Relaxed structures: MnPd

Biaxial strain was applied to MnPd in the (001) plane. Positive strain is tensile. The atoms and the rest of the lattice relaxed, so that the only stress is the imposed one.

MnPd (P4/mmm), spin-polarized, not the ground state, relaxed in LDA (VASP):
{"group": "P4/mmm", "cell": {"a": 2.852, "c": 3.393}, "sites": [["Mn", "1a", 0, 0, 0], ["Pd", "1d", 0.5, 0.5, 0.5]]}

MnPd (P4/mmm), +1% biaxial strain in the (001) plane, spin-polarized, not the ground state, relaxed in PBEsol (our DFT code) (doubtful):
{"group": "P4/mmm", "cell": {"a": 2.939, "c": 3.347}, "sites": [["Mn", "1a", 0, 0, 0], ["Pd", "1d", 0.5, 0.5, 0.5]]}

MnPd (P4/mmm), +1% biaxial strain in the (001) plane, spin-polarized, not the ground state, relaxed in LDA (VASP):
{"group": "P4/mmm", "cell": {"a": 2.881, "c": 3.342}, "sites": [["Mn", "1a", 0, 0, 0], ["Pd", "1d", 0.5, 0.5, 0.5]]}

MnPd (P4/mmm), +1% biaxial strain in the (001) plane, spin-polarized, not the ground state, relaxed in r2SCAN (VASP):
{"group": "P4/mmm", "cell": {"a": 3.06, "c": 3.232}, "sites": [["Mn", "1a", 0, 0, 0], ["Pd", "1d", 0.5, 0.5, 0.5]]}

MnPd (P4/mmm), +2% biaxial strain in the (001) plane, spin-polarized, not the ground state, relaxed in PBEsol (our DFT code) (doubtful):
{"group": "P4/mmm", "cell": {"a": 2.968, "c": 3.282}, "sites": [["Mn", "1a", 0, 0, 0], ["Pd", "1d", 0.5, 0.5, 0.5]]}

MnPd (P4/mmm), +2% biaxial strain in the (001) plane, spin-polarized, not the ground state, relaxed in LDA (VASP):
{"group": "P4/mmm", "cell": {"a": 2.909, "c": 3.287}, "sites": [["Mn", "1a", 0, 0, 0], ["Pd", "1d", 0.5, 0.5, 0.5]]}

MnPd (P4/mmm), +3% biaxial strain in the (001) plane, spin-polarized, not the ground state, relaxed in PBEsol (our DFT code) (doubtful):
{"group": "P4/mmm", "cell": {"a": 2.997, "c": 3.216}, "sites": [["Mn", "1a", 0, 0, 0], ["Pd", "1d", 0.5, 0.5, 0.5]]}

MnPd (P4/mmm), +3% biaxial strain in the (001) plane, spin-polarized, not the ground state, relaxed in LDA (VASP):
{"group": "P4/mmm", "cell": {"a": 2.938, "c": 3.221}, "sites": [["Mn", "1a", 0, 0, 0], ["Pd", "1d", 0.5, 0.5, 0.5]]}

MnPd (P4/mmm), +3% biaxial strain in the (001) plane, other dimensions held, spin-polarized, not the ground state, relaxed in PBEsol (our DFT code) (doubtful):
{"group": "P4/mmm", "cell": {"a": 2.997, "c": 3.4}, "sites": [["Mn", "1a", 0, 0, 0], ["Pd", "1d", 0.5, 0.5, 0.5]]}

MnPd (P4/mmm), +3% biaxial strain in the (001) plane, other dimensions held, spin-polarized, not the ground state, relaxed in LDA (VASP):
{"group": "P4/mmm", "cell": {"a": 2.938, "c": 3.393}, "sites": [["Mn", "1a", 0, 0, 0], ["Pd", "1d", 0.5, 0.5, 0.5]]}

MnPd (P4/mmm), +3% biaxial strain in the (001) plane, other dimensions held, spin-polarized, not the ground state, relaxed in r2SCAN (VASP):
{"group": "P4/mmm", "cell": {"a": 3.12, "c": 3.281}, "sites": [["Mn", "1a", 0, 0, 0], ["Pd", "1d", 0.5, 0.5, 0.5]]}
